Relaxed structures: Al6P5As

Hydrostatic pressure was applied to Al6P5As. The atoms and the lattice relaxed at each pressure.

Al6P5As (C222), relaxed in r2SCAN (VASP):
{"group": "C222", "cell": {"a": 5.506, "b": 16.514, "c": 5.505}, "sites": [["Al", "4k", 0.25, 0.25, 0.7476], ["Al", "8l", 0.2454, 0.4148, 0.2447], ["As", "2d", 0, 0, 0.5], ["P", "2b", 0, 0.5, 0], ["P", "4g", 0, 0.168, 0], ["P", "4h", 0, 0.3328, 0.5]]}

Al6P5As (C222), at 1 GPa, relaxed in r2SCAN (VASP):
{"group": "C222", "cell": {"a": 5.485, "b": 16.453, "c": 5.485}, "sites": [["Al", "4k", 0.25, 0.25, 0.7476], ["Al", "8l", 0.2454, 0.4148, 0.2446], ["As", "2d", 0, 0, 0.5], ["P", "2b", 0, 0.5, 0], ["P", "4g", 0, 0.1681, 0], ["P", "4h", 0, 0.3328, 0.5]]}

Al6P5As (C222), at 1 GPa, relaxed in PBEsol (VASP):
{"group": "C222", "cell": {"a": 5.484, "b": 16.448, "c": 5.484}, "sites": [["Al", "4k", 0.25, 0.25, 0.7473], ["Al", "8l", 0.2452, 0.4147, 0.2442], ["As", "2d", 0, 0, 0.5], ["P", "2b", 0, 0.5, 0], ["P", "4g", 0, 0.1682, 0], ["P", "4h", 0, 0.3329, 0.5]]}

Al6P5As (C222), at 2 GPa, relaxed in r2SCAN (VASP):
{"group": "C222", "cell": {"a": 5.466, "b": 16.395, "c": 5.466}, "sites": [["Al", "4k", 0.25, 0.25, 0.7475], ["Al", "8l", 0.2454, 0.4148, 0.2446], ["As", "2d", 0, 0, 0.5], ["P", "2b", 0, 0.5, 0], ["P", "4g", 0, 0.1681, 0], ["P", "4h", 0, 0.3328, 0.5]]}

Al6P5As (C222), at 2 GPa, relaxed in PBEsol (VASP):
{"group": "C222", "cell": {"a": 5.464, "b": 16.388, "c": 5.464}, "sites": [["Al", "4k", 0.25, 0.25, 0.7472], ["Al", "8l", 0.2452, 0.4147, 0.2442], ["As", "2d", 0, 0, 0.5], ["P", "2b", 0, 0.5, 0], ["P", "4g", 0, 0.1682, 0], ["P", "4h", 0, 0.3329, 0.5]]}

Al6P5As (C222), at 3 GPa, relaxed in r2SCAN (VASP):
{"group": "C222", "cell": {"a": 5.448, "b": 16.34, "c": 5.448}, "sites": [["Al", "4k", 0.25, 0.25, 0.7475], ["Al", "8l", 0.2454, 0.4148, 0.2445], ["As", "2d", 0, 0, 0.5], ["P", "2b", 0, 0.5, 0], ["P", "4g", 0, 0.1681, 0], ["P", "4h", 0, 0.3329, 0.5]]}

Al6P5As (C222), at 3 GPa, relaxed in PBEsol (VASP):
{"group": "C222", "cell": {"a": 5.445, "b": 16.33, "c": 5.445}, "sites": [["Al", "4k", 0.25, 0.25, 0.7471], ["Al", "8l", 0.2453, 0.4146, 0.2441], ["As", "2d", 0, 0, 0.5], ["P", "2b", 0, 0.5, 0], ["P", "4g", 0, 0.1683, 0], ["P", "4h", 0, 0.3329, 0.5]]}
